Relaxed structures: AlBiO3

In AlBiO3, a fraction x of the Bi atoms was replaced by Y. Every composition used one cell of 10 atoms with 2 of these sites, and the atoms and the lattice relaxed.

Al2YBiO6 (Cm), relaxed in PBEsol (VASP):
{"group": "Cm", "cell": {"a": 9.797, "b": 3.779, "c": 6.341, "beta": 99.54}, "sites": [["Al", "2a", 0.1378, 0.5, 0.9197], ["Al", "2a", 0.3613, 0, 0.0729], ["Bi", "2a", 0.1154, 0, 0.3536], ["O", "2a", 0.0598, 0.5, 0.1768], ["O", "2a", 0.1616, 0, 0.9676], ["O", "2a", 0.1686, 0.5, 0.6343], ["O", "2a", 0.3332, 0, 0.3709], ["O", "2a", 0.3365, 0.5, 0.03], ["O", "2a", 0.4414, 0, 0.8139], ["Y", "2a", 0.3843, 0.5, 0.6603]]}

Al2YBiO6 (Cm), relaxed in r2SCAN (VASP):
{"group": "Cm", "cell": {"a": 9.696, "b": 3.79, "c": 6.395, "beta": 100.09}, "sites": [["Al", "2a", 0.1386, 0.5, 0.9203], ["Al", "2a", 0.3607, 0, 0.0717], ["Bi", "2a", 0.1137, 0, 0.3522], ["O", "2a", 0.062, 0.5, 0.1763], ["O", "2a", 0.1604, 0, 0.9635], ["O", "2a", 0.168, 0.5, 0.6368], ["O", "2a", 0.3323, 0, 0.3674], ["O", "2a", 0.3372, 0.5, 0.0332], ["O", "2a", 0.44, 0, 0.8168], ["Y", "2a", 0.3872, 0.5, 0.6618]]}

AlYO3 (C2/m), relaxed in HSE06 (VASP):
{"group": "C2/m", "cell": {"a": 12.606, "b": 3.224, "c": 6.191, "beta": 99.64}, "sites": [["Al", "4i", 0.1202, 0.5, 0.8516], ["O", "4i", 0.0184, 0.5, 0.2563], ["O", "4i", 0.1484, 0, 0.9853], ["O", "4i", 0.1847, 0.5, 0.6153], ["Y", "4i", 0.1324, 0, 0.3476]]}

AlYO3 (C2/m), relaxed in PBEsol (VASP):
{"group": "C2/m", "cell": {"a": 12.468, "b": 3.235, "c": 6.188, "beta": 99.95}, "sites": [["Al", "4i", 0.1244, 0.5, 0.8575], ["O", "4i", 0.0169, 0.5, 0.2528], ["O", "4i", 0.1527, 0, 0.9917], ["O", "4i", 0.1852, 0.5, 0.6146], ["Y", "4i", 0.1311, 0, 0.3501]]}

AlYO3 (C2/m), relaxed in r2SCAN (VASP):
{"group": "C2/m", "cell": {"a": 12.62, "b": 3.227, "c": 6.197, "beta": 99.57}, "sites": [["Al", "4i", 0.121, 0.5, 0.8531], ["O", "4i", 0.0173, 0.5, 0.2561], ["O", "4i", 0.1488, 0, 0.9861], ["O", "4i", 0.185, 0.5, 0.6165], ["Y", "4i", 0.132, 0, 0.349]]}
